Crystal record: InLaYAl (F-43m)

InLaYAl was derived from MgLaYAl (F-43m) by replacing Mg by In.

We optimised the atoms and lattice with plane-wave r2SCAN in our DFT code, keeping the symmetry. For comparison we relaxed it with the hybrid HSE06 (our DFT code), PBEsol (our DFT code) and the machine-learned potential PET-MAD-S 1.6.

Computing times, on virtual CPUs of a shared AMD EPYC server
Method | k-points | One run
r2SCAN (our DFT code) | 9×9×9 | 28 s on 1 CPU
r2SCAN (VASP) | 9×9×9 | not given
PBEsol (our DFT code) | 9×9×9 | 19 s on 1 CPU
SCAN (GPAW) | 9×9×9 | not given
r2SCAN-L (VASP) | 9×9×9 | not given
HSE06 (our DFT code) | 7×7×7 | 48 s on 4 CPUs
PET-MAD-S 1.6 | n/a | 1.3 s on 1 CPU
One run is the wall time to compute the 4-atom cell from scratch, at fixed geometry with those k-points, plus any analysis of its bands, orbitals and charges, which differs between methods.

The Fermi velocity is from interpolated bands, which at times puts it 10 to 20% too low. HSE06 tends to make a metal's bands too wide and its moments too large, so a GGA is often nearer to measurement. The density of states is a broadened average over interpolated bands, and can be 20% or more from the value at the Fermi level itself.

The crystal is cubic (F-43m). Its primitive cell in POSCAR format:
InLaYAl
1.0
0 3.7887 3.7887
3.7887 0 3.7887
3.7887 3.7887 0
In Al Y La
1 1 1 1
Direct
0.75 0.75 0.75
0.25 0.25 0.25
0.5 0.5 0.5
0 0 0

Property | Method and value
Formation energy (eV/atom) | r2SCAN gives −0.510, HSE06 gives −0.523, PBEsol gives −0.450, PET-MAD-S 1.6 gives −0.518
Volume per atom (Å³) | r2SCAN gives 27.19, HSE06 gives 27.10, PBEsol gives 26.12, PET-MAD-S 1.6 gives 27.44
Bulk modulus (GPa) | HSE06 gives 58, PBEsol gives 60, PET-MAD-S 1.6 gives 53
Density of states at E_F (states/eV per atom) | r2SCAN gives 0.42, HSE06 gives 0.34, PBEsol gives 0.47
Highest phonon at Γ (cm⁻¹) | r2SCAN gives 206, HSE06 gives 212, PBEsol gives 209, PET-MAD-S 1.6 gives 183
Mean Fermi velocity (10⁵ m/s) | r2SCAN gives 5.0, HSE06 gives 5.6, PBEsol gives 4.4

It has no band gap in r2SCAN, and the states at the Fermi level are mainly Y d and La d. It has none in HSE06 either.

At 0 K, r2SCAN finds no imaginary vibration at the zone centre, though PET-MAD-S 1.6 finds a vibration that is very soft or unstable.